Magnetic moments of Tl2MnO3 (Pnma)

The starting structure is that of Tl2SnO3 (Pnma), with Sn replaced by Mn.

Method
VASP relaxed the atoms and the lattice in PBE+U, with PBE PAW potentials (O, Mn_pv, Tl_d), a 520 eV cutoff, Gaussian smearing of 0.05 eV, U = 3.9 eV on Mn d and 2×7×2 k-points along the computed cell's own vectors. r2SCAN was run once at that geometry, with no U, from the same starting spins. The spins are collinear and spin–orbit coupling is left out, so no moment has an orbital part. An atom's moment is the part within a sphere round it, so the atoms' moments needn't add up to the cell's. In a test, such moments on V to Ni lay typically 0.2 to 0.4 μB from measured ordered moments. In a test, a search of spin orders like the one below ended with antiparallel spins for three in four known antiferromagnets, and with parallel ones for seven in eight ferromagnets.

Computing times, on virtual CPUs of a shared server
Method | k-points | Work | Runs | Total CPU time
PBE+U (VASP) | 2×7×2 | 1 cell of 24 atoms, relaxed | 7 | 4.4 h
r2SCAN (VASP) | 2×7×2 | 1 cell of 24 atoms, fixed geometry | 1 | 1.7 h
A total includes any relaxation, mostly from another method's geometry, and further runs for band edges, spin states, other properties or references, whose cells and meshes can differ.

The PBE+U formation energy is against the pure elements, each relaxed by the same method but with no U on Mn. It includes the fitted corrections of Wang et al. (2021) that the Materials Project uses: −0.687 eV for each O and −1.668 eV for each Mn. In a test on known compounds, such values lay typically 0.05 eV per atom from measured enthalpies, and over 0.18 in one case of ten. It doesn't show whether the crystal is stable against other compounds.

Results
Net spin moment of the 24-atom cell: PBE+U gives 12.00 μB, r2SCAN gives 12.00 μB
Formation energy: PBE+U gives −1.331 eV/atom
Volume: PBE+U gives 16.11 Å³ per atom

In PBE+U the state given has parallel spins, and a gap at the computed k-points. Its spins started with sizes of 5 μB on Mn. The crystal was first relaxed from a start with parallel spins, and two other patterns of signs were then tried at that geometry. The first state is the one given. The nearest other had antiparallel spins that cancel, and lay 4 meV per atom of Mn above it. So small a difference leaves the true order open. The relaxation kept the symmetry of the atoms and their starting spins. Any distortions of under 0.02 Å were then averaged out.

Structure
The crystal is orthorhombic, Pnma (No. 62), with a = 10.113 Å, b = 3.102 Å, c = 12.327 Å. These and the sites are of the conventional cell, and the computed one has 24 atoms.

Element | Site | Position | Spin moment in PBE+U (μB) | Spin moment in r2SCAN (μB)
O | 4c | 0.1026, 1/4, 0.4872 | −0.16 | −0.08
O | 4c | 0.4559, 1/4, 0.1789 | −0.13 | −0.04
O | 4c | 0.1909, 3/4, 0.3116 | −0.05 | 0.01
Mn | 4c | 0.0347, 3/4, 0.3976 | 3.31 | 3.01
Tl | 4c | 0.3590, 1/4, 0.3892 | 0.00 | 0.00
Tl | 4c | 0.1990, 1/4, 0.1496 | 0.00 | 0.01